K2NaCdF6 (I4/m)

The starting structure is a calculated one from the Open Quantum Materials Database.

The geometry is from r2SCAN (our DFT code, 500 eV cutoff) under symmetry constraints. Single-point runs followed with the hybrid HSE06 (our DFT code). Values from PBEsol (our DFT code) and the machine-learned potential PET-MAD-S 1.6 follow a separate relaxation.

Computing times, on virtual CPUs of a shared AMD EPYC server
Method | k-points | One run
r2SCAN (our DFT code) | 7×7×7 | 50 s on 1 CPU
r2SCAN (VASP) | 7×7×7 | not given
PBEsol (our DFT code) | 7×7×7 | 33 s on 1 CPU
r2SCAN+SOC (our DFT code) | 7×7×7 | 73 s on 2 CPUs
HSE06 (our DFT code) | 7×7×7 | 56 s on 8 CPUs
HISS (our DFT code) | 7×7×7 | 81 s on 8 CPUs
PET-MAD-S 1.6 | n/a | 1.1 s on 1 CPU
One run is the wall time to compute the 10-atom cell from scratch, at fixed geometry with those k-points, plus any analysis of its bands, orbitals and charges, which differs between methods.

HSE06 tends to make a metal's bands too wide and its moments too large, so a GGA is often nearer to measurement. The density of states is a broadened average over interpolated bands, and can be 20% or more from the value at the Fermi level itself. A review of the runs doubts the density of states, as the average over energy may be far from the value at the Fermi level itself, and can even change the other way.

The crystal is tetragonal (I4/m). Its primitive cell in extended XYZ format, in Å:
10
Lattice="-2.9921 2.9921 4.3657 2.9921 -2.9921 4.3657 2.9921 2.9921 -4.3657" pbc="T T T"
F 0 0 2.229
F 0 0 6.502
F 1.197 1.871 0
F 1.795 1.121 4.366
F 4.113 1.197 0
F -1.121 1.795 4.366
Na 0 0 0
K 0 2.992 2.183
K 2.992 0 2.183
Cd 0 0 4.366

Property | r2SCAN | HSE06 | PBEsol | PET-MAD-S 1.6
Formation energy (eV/atom) | −2.530 | n/a | −2.310 | −2.585
Volume per atom (Å³) | 15.63 | n/a | 15.77 | 15.48
Bulk modulus (GPa) | n/a | n/a | n/a | 43
Density of states at E_F (states/eV per atom) | 0.92 | 0.83 | 0.93 | n/a
Highest phonon at Γ (cm⁻¹) | n/a | n/a | 421 | 457

It has no band gap in r2SCAN, and the states at the Fermi level are mainly F p. It has none in HSE06 or HISS either.

At 0 K, PBEsol finds it unstable, with imaginary vibration at the zone centre (down to 40i cm⁻¹).